Relaxed structures: Ru2IrO6

Biaxial strain was applied to Ru2IrO6 in the (0001) plane. Positive strain is tensile. Indices refer to the conventional cell of the ordered crystal (P-3m1). On the cubic axes of the simpler crystal in which Ru and Ir aren't told apart, (0001) is of the type {111}. The atoms and the rest of the lattice relaxed, so that the only stress is the imposed one.

Ru2IrO6 (P-3m1), relaxed in PBEsol:
{"group": "P-3m1", "cell": {"a": 3.425, "c": 8.245}, "sites": [["Ir", "1b", 0, 0, 0.5], ["O", "2c", 0, 0, 0.2501], ["O", "2d", "1/3", "2/3", 0.4182], ["O", "2d", "1/3", "2/3", 0.9158], ["Ru", "2d", "1/3", "2/3", 0.1655]]}

Ru2IrO6 (P-3m1), -1.6% biaxial strain in the (0001) plane, relaxed in r2SCAN:
{"group": "P-3m1", "cell": {"a": 3.39, "c": 8.443}, "sites": [["Ir", "1b", 0, 0, 0.5], ["O", "2c", 0, 0, 0.252], ["O", "2d", "1/3", "2/3", 0.4175], ["O", "2d", "1/3", "2/3", 0.9175], ["Ru", "2d", "1/3", "2/3", 0.1654]]}

Ru2IrO6 (P-3m1), -1.6% biaxial strain in the (0001) plane, relaxed in PBEsol:
{"group": "P-3m1", "cell": {"a": 3.371, "c": 8.437}, "sites": [["Ir", "1b", 0, 0, 0.5], ["O", "2c", 0, 0, 0.2503], ["O", "2d", "1/3", "2/3", 0.416], ["O", "2d", "1/3", "2/3", 0.9179], ["Ru", "2d", "1/3", "2/3", 0.1648]]}

Ru2IrO6 (P-3m1), -0.8% biaxial strain in the (0001) plane, relaxed in r2SCAN:
{"group": "P-3m1", "cell": {"a": 3.418, "c": 8.342}, "sites": [["Ir", "1b", 0, 0, 0.5], ["O", "2c", 0, 0, 0.2517], ["O", "2d", "1/3", "2/3", 0.4184], ["O", "2d", "1/3", "2/3", 0.9165], ["Ru", "2d", "1/3", "2/3", 0.1657]]}

Ru2IrO6 (P-3m1), -0.8% biaxial strain in the (0001) plane, relaxed in PBEsol:
{"group": "P-3m1", "cell": {"a": 3.398, "c": 8.33}, "sites": [["Ir", "1b", 0, 0, 0.5], ["O", "2c", 0, 0, 0.2506], ["O", "2d", "1/3", "2/3", 0.4172], ["O", "2d", "1/3", "2/3", 0.9168], ["Ru", "2d", "1/3", "2/3", 0.1653]]}

Ru2IrO6 (P-3m1), +0.8% biaxial strain in the (0001) plane, relaxed in r2SCAN:
{"group": "P-3m1", "cell": {"a": 3.473, "c": 8.201}, "sites": [["Ir", "1b", 0, 0, 0.5], ["O", "2c", 0, 0, 0.25], ["O", "2d", "1/3", "2/3", 0.4203], ["O", "2d", "1/3", "2/3", 0.9147], ["Ru", "2d", "1/3", "2/3", 0.1659]]}

Ru2IrO6 (P-3m1), +0.8% biaxial strain in the (0001) plane, relaxed in PBEsol:
{"group": "P-3m1", "cell": {"a": 3.453, "c": 8.175}, "sites": [["Ir", "1b", 0, 0, 0.5], ["O", "2c", 0, 0, 0.2494], ["O", "2d", "1/3", "2/3", 0.4192], ["O", "2d", "1/3", "2/3", 0.9149], ["Ru", "2d", "1/3", "2/3", 0.1657]]}

Ru2IrO6 (P-3m1), +1.6% biaxial strain in the (0001) plane, relaxed in r2SCAN:
{"group": "P-3m1", "cell": {"a": 3.5, "c": 8.152}, "sites": [["Ir", "1b", 0, 0, 0.5], ["O", "2c", 0, 0, 0.2491], ["O", "2d", "1/3", "2/3", 0.4213], ["O", "2d", "1/3", "2/3", 0.9139], ["Ru", "2d", "1/3", "2/3", 0.166]]}

Ru2IrO6 (P-3m1), +1.6% biaxial strain in the (0001) plane, relaxed in PBEsol:
{"group": "P-3m1", "cell": {"a": 3.48, "c": 8.121}, "sites": [["Ir", "1b", 0, 0, 0.5], ["O", "2c", 0, 0, 0.2485], ["O", "2d", "1/3", "2/3", 0.4202], ["O", "2d", "1/3", "2/3", 0.9141], ["Ru", "2d", "1/3", "2/3", 0.1657]]}

Ru2IrO6 (P-3m1), +1.6% biaxial strain in the (0001) plane, other dimensions held, relaxed in r2SCAN:
{"group": "P-3m1", "cell": {"a": 3.5, "c": 8.261}, "sites": [["Ir", "1b", 0, 0, 0.5], ["O", "2c", 0, 0, 0.2504], ["O", "2d", "1/3", "2/3", 0.4205], ["O", "2d", "1/3", "2/3", 0.9149], ["Ru", "2d", "1/3", "2/3", 0.166]]}

Ru2IrO6 (P-3m1), +1.6% biaxial strain in the (0001) plane, other dimensions held, relaxed in PBEsol:
{"group": "P-3m1", "cell": {"a": 3.48, "c": 8.245}, "sites": [["Ir", "1b", 0, 0, 0.5], ["O", "2c", 0, 0, 0.2498], ["O", "2d", "1/3", "2/3", 0.4192], ["O", "2d", "1/3", "2/3", 0.9152], ["Ru", "2d", "1/3", "2/3", 0.1657]]}
